Orthorhombic NbMoRhAl5 from first principles

This crystal was modelled from NbMoPtAl5 (Pmm2; itself made from NbMoAl6 by substitution) by replacing Pt by Rh.

The geometry is from r2SCAN (our DFT code, 500 eV cutoff) under symmetry constraints. Values from PBEsol (our DFT code) follow a separate relaxation.

Computing times, on virtual CPUs of a shared AMD EPYC server
Method | k-points | One run
r2SCAN (our DFT code) | 10×9×4 | 70 s on 1 CPU
PBEsol (our DFT code) | 10×9×4 | 46 s on 1 CPU
TPSS (VASP) | 10×9×4 | not given
HSE06 (our DFT code) | 8×7×3 | 86 s on 2 CPUs
One run is the wall time to compute the 8-atom cell from scratch, at fixed geometry with those k-points, plus any analysis of its bands, orbitals and charges, which differs between methods.

The resistivity is only the part that phonons cause in a perfect, ordered crystal, by the Boltzmann equation with harmonic phonons and no thermal expansion. In tests, half of 74 compounds measured 1.1 to 2 times r2SCAN's value, or 1.2 to 2.1 times PBEsol's, in part from their defects. A quarter measured more, carbides often several times as much, and a few about a third less than was computed. With a mean free path under about 3 nm a real metal's resistivity begins to saturate. That is left out, and may be why PBEsol puts titanium's and vanadium's about 25% high. Vanadium's is 60% high in r2SCAN, which makes its coupling too strong. The mean over directions is the inverse of the mean conductivity, and is near a polycrystal's value.

Property | Method and value
Formation energy (eV/atom) | r2SCAN gives −0.450, PBEsol gives −0.402
Volume per atom (Å³) | r2SCAN gives 15.14, PBEsol gives 15.01
Resistivity from phonons at 300 K (mean over directions), in μΩ cm | r2SCAN gives 98.0, PBEsol gives 92.7
Bulk modulus (GPa) | PBEsol gives 154

It has no band gap in r2SCAN. It has none in HSE06 either.

At 0 K, r2SCAN finds no imaginary vibration in a supercell of 256 atoms.

The crystal is orthorhombic (Pmm2). Its primitive cell in POSCAR format:
NbMoRhAl5
1.0
3.6728 0 0
0 3.7909 0
0 0 8.7013
Al Nb Mo Rh
5 1 1 1
Direct
0.5 0.5 0.0236
0 0 0.4762
0.5 0 0.7553
0.5 0 0.244
0 0.5 0.7534
0.5 0.5 0.5072
0 0 0.9894
0 0.5 0.2508